Relaxed structures: Sn3GeS2Se6

A uniaxial stress strained Sn3GeS2Se6 along [1-100]. Positive strain is tensile. The atoms and the rest of the lattice relaxed, so that the only stress is the imposed one.

Sn3GeS2Se6 (P3m1), relaxed in optPBE-vdW (VASP):
{"group": "P3m1", "cell": {"a": 3.805, "c": 24.913}, "sites": [["Ge", "1a", 0, 0, 0.7495], ["S", "1c", "2/3", "1/3", 0.1897], ["S", "1c", "2/3", "1/3", 0.4389], ["Se", "1b", "1/3", "2/3", 0.0652], ["Se", "1b", "1/3", "2/3", 0.3141], ["Se", "1b", "1/3", "2/3", 0.5634], ["Se", "1b", "1/3", "2/3", 0.8093], ["Se", "1c", "2/3", "1/3", 0.6895], ["Se", "1c", "2/3", "1/3", 0.9339], ["Sn", "1a", 0, 0, 0.2489], ["Sn", "1a", 0, 0, 0.498], ["Sn", "1a", 0, 0, 0.9997]]}

Sn3GeS2Se6 (P3m1), relaxed in r2SCAN+D3(BJ)-ATM (our DFT code):
{"group": "P3m1", "cell": {"a": 3.732, "c": 24.725}, "sites": [["Ge", "1a", 0, 0, 0.7493], ["S", "1c", "2/3", "1/3", 0.1903], ["S", "1c", "2/3", "1/3", 0.4394], ["Se", "1b", "1/3", "2/3", 0.0647], ["Se", "1b", "1/3", "2/3", 0.3135], ["Se", "1b", "1/3", "2/3", 0.5626], ["Se", "1b", "1/3", "2/3", 0.8081], ["Se", "1c", "2/3", "1/3", 0.6904], ["Se", "1c", "2/3", "1/3", 0.9349], ["Sn", "1a", 0, 0, 0.2489], ["Sn", "1a", 0, 0, 0.498], ["Sn", "1a", 0, 0, 0.9999]]}

Sn3GeS2Se6 (P3m1), relaxed in optB88-vdW (CP2K):
{"group": "P3m1", "cell": {"a": 3.839, "c": 24.095}, "sites": [["Ge", "1a", 0, 0, 0.7495], ["S", "1c", "2/3", "1/3", 0.1874], ["S", "1c", "2/3", "1/3", 0.4357], ["Se", "1b", "1/3", "2/3", 0.0683], ["Se", "1b", "1/3", "2/3", 0.3162], ["Se", "1b", "1/3", "2/3", 0.5646], ["Se", "1b", "1/3", "2/3", 0.8116], ["Se", "1c", "2/3", "1/3", 0.6873], ["Se", "1c", "2/3", "1/3", 0.9326], ["Sn", "1a", 0, 0, 0.0007], ["Sn", "1a", 0, 0, 0.2489], ["Sn", "1a", 0, 0, 0.4972]]}

Sn3GeS2Se6 (P3m1), -2.4% uniaxial strain along [1-100], relaxed in r2SCAN+D3(BJ) (our DFT code):
{"group": "Cm", "cell": {"a": 6.303, "b": 3.755, "c": 24.697, "beta": 90.11}, "sites": [["Ge", "2a", 0.0004, 0, 0.7493], ["S", "2a", 0.3309, 0, 0.4388], ["S", "2a", 0.3332, 0, 0.1898], ["Se", "2a", 0.1631, 0.5, 0.563], ["Se", "2a", 0.1655, 0.5, 0.3139], ["Se", "2a", 0.1681, 0.5, 0.0653], ["Se", "2a", 0.1696, 0.5, 0.8085], ["Se", "2a", 0.3311, 0, 0.69], ["Se", "2a", 0.3377, 0, 0.9346], ["Sn", "2a", 0.0029, 0, 0.0001], ["Sn", "2a", 0.4976, 0.5, 0.4979], ["Sn", "2a", 0.4999, 0.5, 0.2489]]}

Sn3GeS2Se6 (P3m1), -2.4% uniaxial strain along [1-100], relaxed in rVV10 (our DFT code):
{"group": "Cm", "cell": {"a": 6.478, "b": 3.858, "c": 24.188, "beta": 90.46}, "sites": [["Ge", "2a", 0.0007, 0, 0.7492], ["S", "2a", 0.3307, 0, 0.1874], ["S", "2a", 0.3315, 0, 0.4361], ["Se", "2a", 0.1663, 0.5, 0.3166], ["Se", "2a", 0.1665, 0.5, 0.5655], ["Se", "2a", 0.1671, 0.5, 0.8118], ["Se", "2a", 0.1674, 0.5, 0.0684], ["Se", "2a", 0.3342, 0, 0.6867], ["Se", "2a", 0.3352, 0, 0.9316], ["Sn", "2a", 0.0013, 0, 0.0002], ["Sn", "2a", 0.4993, 0.5, 0.249], ["Sn", "2a", 0.4997, 0.5, 0.4975]]}

Sn3GeS2Se6 (P3m1), -2.4% uniaxial strain along [1-100], relaxed in r2SCAN+D3(BJ)-ATM (our DFT code):
{"group": "Cm", "cell": {"a": 6.309, "b": 3.759, "c": 24.886, "beta": 90.06}, "sites": [["Ge", "2a", 0.0005, 0, 0.7493], ["S", "2a", 0.3303, 0, 0.4393], ["S", "2a", 0.3333, 0, 0.1903], ["Se", "2a", 0.1622, 0.5, 0.5625], ["Se", "2a", 0.1653, 0.5, 0.3135], ["Se", "2a", 0.1686, 0.5, 0.0648], ["Se", "2a", 0.1699, 0.5, 0.808], ["Se", "2a", 0.331, 0, 0.6905], ["Se", "2a", 0.3386, 0, 0.9351], ["Sn", "2a", 0.0036, 0, 0.0001], ["Sn", "2a", 0.4969, 0.5, 0.4979], ["Sn", "2a", 0.4999, 0.5, 0.2489]]}

Sn3GeS2Se6 (P3m1), -1.2% uniaxial strain along [1-100], relaxed in r2SCAN+D3(BJ) (our DFT code):
{"group": "Cm", "cell": {"a": 6.38, "b": 3.741, "c": 24.605, "beta": 90.01}, "sites": [["Ge", "2a", 0.0002, 0, 0.2507], ["S", "2a", 0.1661, 0.5, 0.5612], ["S", "2a", 0.1664, 0.5, 0.8102], ["Se", "2a", 0.1661, 0.5, 0.0655], ["Se", "2a", 0.168, 0.5, 0.3101], ["Se", "2a", 0.3323, 0, 0.1915], ["Se", "2a", 0.3335, 0, 0.4369], ["Se", "2a", 0.3336, 0, 0.686], ["Se", "2a", 0.3345, 0, 0.9347], ["Sn", "2a", 0.0004, 0, 0], ["Sn", "2a", 0.4993, 0.5, 0.5021], ["Sn", "2a", 0.4996, 0.5, 0.7511]]}

Sn3GeS2Se6 (P3m1), -1.2% uniaxial strain along [1-100], relaxed in rVV10 (our DFT code):
{"group": "Cm", "cell": {"a": 6.558, "b": 3.844, "c": 24.034, "beta": 90.07}, "sites": [["Ge", "2a", 0.4998, 0.5, 0.7494], ["S", "2a", 0.1667, 0.5, 0.1871], ["S", "2a", 0.1676, 0.5, 0.4365], ["Se", "2a", 0.164, 0.5, 0.9309], ["Se", "2a", 0.1676, 0.5, 0.6867], ["Se", "2a", 0.3321, 0, 0.8119], ["Se", "2a", 0.333, 0, 0.0679], ["Se", "2a", 0.3342, 0, 0.3167], ["Se", "2a", 0.3355, 0, 0.5663], ["Sn", "2a", 0.001, 0, 0.4982], ["Sn", "2a", 0.4986, 0.5, 0.9996], ["Sn", "2a", 0.5, 0.5, 0.2488]]}

Sn3GeS2Se6 (P3m1), -1.2% uniaxial strain along [1-100], relaxed in r2SCAN+D3(BJ)-ATM (our DFT code):
{"group": "Cm", "cell": {"a": 6.386, "b": 3.744, "c": 24.815, "beta": 90.0}, "sites": [["Ge", "2a", 0, 0, 0.7493], ["S", "2a", 0.1664, 0.5, 0.1903], ["S", "2a", 0.1666, 0.5, 0.4393], ["Se", "2a", 0.1655, 0.5, 0.9351], ["Se", "2a", 0.1679, 0.5, 0.6904], ["Se", "2a", 0.3322, 0, 0.808], ["Se", "2a", 0.3337, 0, 0.3134], ["Se", "2a", 0.3339, 0, 0.0648], ["Se", "2a", 0.3341, 0, 0.5625], ["Sn", "2a", 0, 0, 0.4979], ["Sn", "2a", 0.4998, 0.5, 0], ["Sn", "2a", 0.4998, 0.5, 0.2489]]}

Sn3GeS2Se6 (P3m1), +1.2% uniaxial strain along [1-100], relaxed in r2SCAN+D3(BJ) (our DFT code):
{"group": "Cm", "cell": {"a": 6.535, "b": 3.718, "c": 24.438, "beta": 90.03}, "sites": [["Ge", "2a", 0.4997, 0.5, 0.2507], ["S", "2a", 0.1641, 0.5, 0.5611], ["S", "2a", 0.1673, 0.5, 0.8102], ["Se", "2a", 0.165, 0.5, 0.3102], ["Se", "2a", 0.1702, 0.5, 0.0656], ["Se", "2a", 0.33, 0, 0.4369], ["Se", "2a", 0.3333, 0, 0.6861], ["Se", "2a", 0.3343, 0, 0.1914], ["Se", "2a", 0.3353, 0, 0.9348], ["Sn", "2a", 0.0007, 0, 0.7511], ["Sn", "2a", 0.0027, 0, 0.0001], ["Sn", "2a", 0.4974, 0.5, 0.502]]}

Sn3GeS2Se6 (P3m1), +1.2% uniaxial strain along [1-100], relaxed in rVV10 (our DFT code):
{"group": "Cm", "cell": {"a": 6.717, "b": 3.823, "c": 23.756, "beta": 90.12}, "sites": [["Ge", "2a", 0.0008, 0, 0.2505], ["S", "2a", 0.1643, 0.5, 0.5634], ["S", "2a", 0.1663, 0.5, 0.8132], ["Se", "2a", 0.1662, 0.5, 0.3135], ["Se", "2a", 0.1706, 0.5, 0.0699], ["Se", "2a", 0.3299, 0, 0.433], ["Se", "2a", 0.3318, 0, 0.683], ["Se", "2a", 0.3349, 0, 0.9322], ["Se", "2a", 0.3352, 0, 0.1876], ["Sn", "2a", 0.0027, 0, 0.0008], ["Sn", "2a", 0.4977, 0.5, 0.5015], ["Sn", "2a", 0.4996, 0.5, 0.7513]]}

Sn3GeS2Se6 (P3m1), +1.2% uniaxial strain along [1-100], relaxed in r2SCAN+D3(BJ)-ATM (our DFT code):
{"group": "Cm", "cell": {"a": 6.541, "b": 3.721, "c": 24.628, "beta": 90.04}, "sites": [["Ge", "2a", 0.4996, 0.5, 0.2507], ["S", "2a", 0.1641, 0.5, 0.5606], ["S", "2a", 0.1674, 0.5, 0.8097], ["Se", "2a", 0.1649, 0.5, 0.3097], ["Se", "2a", 0.1702, 0.5, 0.0651], ["Se", "2a", 0.33, 0, 0.4374], ["Se", "2a", "1/3", 0, 0.6865], ["Se", "2a", 0.3342, 0, 0.1919], ["Se", "2a", 0.3352, 0, 0.9352], ["Sn", "2a", 0.0008, 0, 0.7511], ["Sn", "2a", 0.0027, 0, 0], ["Sn", "2a", 0.4974, 0.5, 0.502]]}

Sn3GeS2Se6 (P3m1), +2.4% uniaxial strain along [1-100], relaxed in r2SCAN+D3(BJ) (our DFT code):
{"group": "Cm", "cell": {"a": 6.613, "b": 3.709, "c": 24.336, "beta": 90.12}, "sites": [["Ge", "2a", 0.5, 0.5, 0.2506], ["S", "2a", 0.165, 0.5, 0.5609], ["S", "2a", 0.167, 0.5, 0.8103], ["Se", "2a", 0.1642, 0.5, 0.3101], ["Se", "2a", 0.1705, 0.5, 0.0658], ["Se", "2a", 0.3303, 0, 0.4367], ["Se", "2a", 0.3325, 0, 0.6861], ["Se", "2a", 0.3339, 0, 0.9349], ["Se", "2a", 0.3356, 0, 0.1912], ["Sn", "2a", 0.0005, 0, 0.7512], ["Sn", "2a", 0.0021, 0, 0.0003], ["Sn", "2a", 0.4985, 0.5, 0.5019]]}

Sn3GeS2Se6 (P3m1), +2.4% uniaxial strain along [1-100], relaxed in rVV10 (our DFT code):
{"group": "Cm", "cell": {"a": 6.797, "b": 3.825, "c": 23.405, "beta": 90.04}, "sites": [["Ge", "2a", 0.0012, 0, 0.7497], ["S", "2a", 0.1638, 0.5, 0.4365], ["S", "2a", 0.1649, 0.5, 0.1859], ["Se", "2a", 0.1668, 0.5, 0.6862], ["Se", "2a", 0.1707, 0.5, 0.9286], ["Se", "2a", 0.3304, 0, 0.5684], ["Se", "2a", 0.3317, 0, 0.3174], ["Se", "2a", 0.3351, 0, 0.0678], ["Se", "2a", 0.3351, 0, 0.8132], ["Sn", "2a", 0.0028, 0, 0.9985], ["Sn", "2a", 0.4981, 0.5, 0.4991], ["Sn", "2a", 0.4993, 0.5, 0.2486]]}

Sn3GeS2Se6 (P3m1), +2.4% uniaxial strain along [1-100], relaxed in optPBE-vdW (VASP):
{"group": "Cm", "cell": {"a": 6.749, "b": 3.786, "c": 24.669, "beta": 90.16}, "sites": [["Ge", "2a", 0.0003, 0, 0.2504], ["S", "2a", 0.1641, 0.5, 0.5611], ["S", "2a", 0.1664, 0.5, 0.8105], ["Se", "2a", 0.1645, 0.5, 0.3107], ["Se", "2a", 0.1716, 0.5, 0.0666], ["Se", "2a", 0.3294, 0, 0.4362], ["Se", "2a", 0.3319, 0, 0.6858], ["Se", "2a", 0.3346, 0, 0.9348], ["Se", "2a", 0.3358, 0, 0.1904], ["Sn", "2a", 0.0003, 0, 0.7512], ["Sn", "2a", 0.003, 0, 0.0006], ["Sn", "2a", 0.498, 0.5, 0.5017]]}

Sn3GeS2Se6 (P3m1), +2.4% uniaxial strain along [1-100], relaxed in r2SCAN+D3(BJ)-ATM (our DFT code):
{"group": "Cm", "cell": {"a": 6.619, "b": 3.712, "c": 24.528, "beta": 90.12}, "sites": [["Ge", "2a", 0.0001, 0, 0.2506], ["S", "2a", 0.1645, 0.5, 0.5605], ["S", "2a", 0.1669, 0.5, 0.8097], ["Se", "2a", 0.1642, 0.5, 0.3097], ["Se", "2a", 0.1709, 0.5, 0.0653], ["Se", "2a", 0.3298, 0, 0.4373], ["Se", "2a", 0.3324, 0, 0.6865], ["Se", "2a", 0.3343, 0, 0.9354], ["Se", "2a", 0.3357, 0, 0.1917], ["Sn", "2a", 0.0005, 0, 0.7511], ["Sn", "2a", 0.0026, 0, 0.0002], ["Sn", "2a", 0.498, 0.5, 0.5019]]}

Sn3GeS2Se6 (P3m1), +2.4% uniaxial strain along [1-100], relaxed in optB88-vdW (CP2K):
{"group": "Cm", "cell": {"a": 6.808, "b": 3.823, "c": 23.776, "beta": 90.19}, "sites": [["Ge", "2a", 0.0012, 0, 0.2503], ["S", "2a", 0.1628, 0.5, 0.5644], ["S", "2a", 0.1657, 0.5, 0.8131], ["Se", "2a", 0.1652, 0.5, 0.313], ["Se", "2a", 0.1728, 0.5, 0.0683], ["Se", "2a", 0.3282, 0, 0.4346], ["Se", "2a", 0.3311, 0, 0.6835], ["Se", "2a", 0.336, 0, 0.9317], ["Se", "2a", 0.3363, 0, 0.1878], ["Sn", "2a", 0.0044, 0, 0.9997], ["Sn", "2a", 0.4968, 0.5, 0.5025], ["Sn", "2a", 0.4996, 0.5, 0.7511]]}

Sn3GeS2Se6 (P3m1), +2.4% uniaxial strain along [1-100], other dimensions held, relaxed in r2SCAN+D3(BJ) (our DFT code):
{"group": "Cm", "cell": {"a": 6.613, "b": 3.728, "c": 24.536, "beta": 90.0}, "sites": [["Ge", "2a", 0.0007, 0, 0.2509], ["S", "2a", 0.163, 0.5, 0.5603], ["S", "2a", 0.1663, 0.5, 0.8094], ["Se", "2a", 0.1648, 0.5, 0.3099], ["Se", "2a", 0.171, 0.5, 0.0653], ["Se", "2a", 0.3293, 0, 0.4372], ["Se", "2a", 0.3326, 0, 0.6864], ["Se", "2a", 0.3357, 0, 0.9356], ["Se", "2a", 0.3363, 0, 0.192], ["Sn", "2a", 0.0001, 0, 0.7509], ["Sn", "2a", 0.0034, 0, 0.0003], ["Sn", "2a", 0.4968, 0.5, 0.5018]]}

Sn3GeS2Se6 (P3m1), +2.4% uniaxial strain along [1-100], other dimensions held, relaxed in rVV10 (our DFT code):
{"group": "Cm", "cell": {"a": 6.797, "b": 3.832, "c": 23.907, "beta": 90.0}, "sites": [["Ge", "2a", 0.0011, 0, 0.2503], ["S", "2a", 0.1629, 0.5, 0.5625], ["S", "2a", 0.1654, 0.5, 0.8127], ["Se", "2a", 0.1653, 0.5, 0.3127], ["Se", "2a", 0.1715, 0.5, 0.0697], ["Se", "2a", 0.3293, 0, 0.4333], ["Se", "2a", 0.332, 0, 0.6838], ["Se", "2a", 0.3358, 0, 0.9333], ["Se", "2a", 0.3363, 0, 0.1879], ["Sn", "2a", 0.0036, 0, 0.0013], ["Sn", "2a", 0.4971, 0.5, 0.5012], ["Sn", "2a", 0.4997, 0.5, 0.7513]]}

Sn3GeS2Se6 (P3m1), +2.4% uniaxial strain along [1-100], other dimensions held, relaxed in r2SCAN+D3(BJ)-ATM (our DFT code):
{"group": "Cm", "cell": {"a": 6.619, "b": 3.732, "c": 24.732, "beta": 90.0}, "sites": [["Ge", "2a", 0.0006, 0, 0.2508], ["S", "2a", 0.163, 0.5, 0.5598], ["S", "2a", 0.1662, 0.5, 0.809], ["Se", "2a", 0.1647, 0.5, 0.3094], ["Se", "2a", 0.171, 0.5, 0.0648], ["Se", "2a", 0.3293, 0, 0.4377], ["Se", "2a", 0.3326, 0, 0.687], ["Se", "2a", 0.3358, 0, 0.9361], ["Se", "2a", 0.3363, 0, 0.1924], ["Sn", "2a", 0.0001, 0, 0.7509], ["Sn", "2a", 0.0034, 0, 0.0004], ["Sn", "2a", 0.4968, 0.5, 0.5017]]}
